Relaxed structures: Bi2O2S

In Bi2O2S, one O atom in 10 was replaced by N, F or P. All runs used one cell of 25 atoms, in which the atoms and the lattice relaxed.

N substituting for O in Bi2O2S (I4/mmm), 1 in 10, spin-polarized, relaxed in PBEsol (Quantum ESPRESSO):
{"group": "I-4", "cell": {"a": 8.57, "c": 11.936}, "sites": [["Bi", "4e", 0, 0, 0.1437], ["Bi", "8g", 0.0967, 0.7023, 0.3568], ["Bi", "8g", 0.0979, 0.6919, 0.6434], ["N", "2d", 0, 0.5, 0.75], ["O", "2c", 0, 0.5, 0.25], ["O", "8g", 0.1002, 0.1942, 0.7496], ["O", "8g", 0.1025, 0.2019, 0.2478], ["S", "2b", 0, 0, 0.5], ["S", "8g", 0.0941, 0.6961, 0.996]]}

F substituting for O in Bi2O2S (I4/mmm), 1 in 10, relaxed in PBEsol (Quantum ESPRESSO):
{"group": "I-4", "cell": {"a": 8.615, "c": 11.899}, "sites": [["Bi", "4e", 0, 0, 0.1421], ["Bi", "8g", 0.1054, 0.6976, 0.3564], ["Bi", "8g", 0.1097, 0.7128, 0.6372], ["F", "2d", 0, 0.5, 0.75], ["O", "2c", 0, 0.5, 0.25], ["O", "8g", 0.0965, 0.1989, 0.2525], ["O", "8g", 0.0984, 0.2053, 0.75], ["S", "2b", 0, 0, 0.5], ["S", "8g", 0.1058, 0.7037, 0.0071]]}

P substituting for O in Bi2O2S (I4/mmm), 1 in 10, spin-polarized, relaxed in PBEsol (Quantum ESPRESSO):
{"group": "I-4", "cell": {"a": 8.707, "c": 12.047}, "sites": [["Bi", "4e", 0, 0, 0.1434], ["Bi", "8g", 0.1031, 0.7025, 0.3517], ["Bi", "8g", 0.1226, 0.7133, 0.6296], ["O", "2c", 0, 0.5, 0.25], ["O", "8g", 0.1026, 0.2027, 0.2493], ["O", "8g", 0.1034, 0.1874, 0.7534], ["P", "2d", 0, 0.5, 0.75], ["S", "2b", 0, 0, 0.5], ["S", "8g", 0.0942, 0.6982, 0.9947]]}
